HfVSn2S8 (P3m1)

The starting structure is that of SnS2 (P-3m1), with 1/4 of the Sn replaced by Hf and 1/4 of the Sn replaced by V in one ordered arrangement.

The geometry is from rVV10 (our DFT code, 420 eV cutoff) under symmetry constraints. Single-point runs followed with r2SCAN+D3(BJ) (VASP). Values from the hybrid HSE06+D3(BJ) (our DFT code) follow a separate relaxation.

Computing times, on virtual CPUs of a shared AMD EPYC server
Method | k-points | One run
rVV10 (our DFT code) | 10×10×2 | 2 min on 1 CPU
OFR2 (VASP) | 10×10×2 | not given
r2SCAN+D3(BJ) (VASP) | 10×10×2 | not given
HSE06+D3(BJ) (our DFT code) | 10×10×2 | 2.7 min on 16 CPUs
One run is the wall time to compute the 12-atom cell from scratch, at fixed geometry with those k-points, plus any analysis of its bands, orbitals and charges, which differs between methods.

A machine-learned potential finds that this structure, once disturbed, distorts and gains at least 8 meV per atom. The formation energy's elemental references include the S8 molecule. HSE06+D3(BJ) (our DFT code): In tests on layered crystals, this functional made a layer's own lattice about 1% too small, and put the layers about 3% too close. The density of states is a broadened average over interpolated bands, and can be 20% or more from the value at the Fermi level itself. The spins were started parallel. The geometry comes from the rVV10 functional, which tends to make lattice constants too large, by up to about 3%.

Trigonal, P3m1 (No. 156), with a = 3.636 Å, c = 23.136 Å
S 1b (1/3, 2/3, 0.0581), 1c (2/3, 1/3, 0.1850), 1b (1/3, 2/3, 0.3167), 1c (2/3, 1/3, 0.4437), 1b (1/3, 2/3, 0.5707), 1c (2/3, 1/3, 0.6941), 1b (1/3, 2/3, 0.8054), 1c (2/3, 1/3, 0.9263)
V 1a (0, 0, 0.7497)
Sn 1a (0, 0, 0.9921), 1a (0, 0, 0.2509)
Hf 1a (0, 0, 0.5072)

Property | rVV10 | r2SCAN+D3(BJ) | HSE06+D3(BJ)
Formation energy (eV/atom) | −0.867 | n/a | −1.017
Spin moment per atom (μB) | 0.08 | 0.08 | 0.08
Volume per atom (Å³) | 22.08 | n/a | 20.52
Density of states within 0.4 eV of E_F (states/eV per atom) | 0.27 | 0.23 | n/a

It has no band gap in rVV10, and the states at the Fermi level are mainly V d and S p.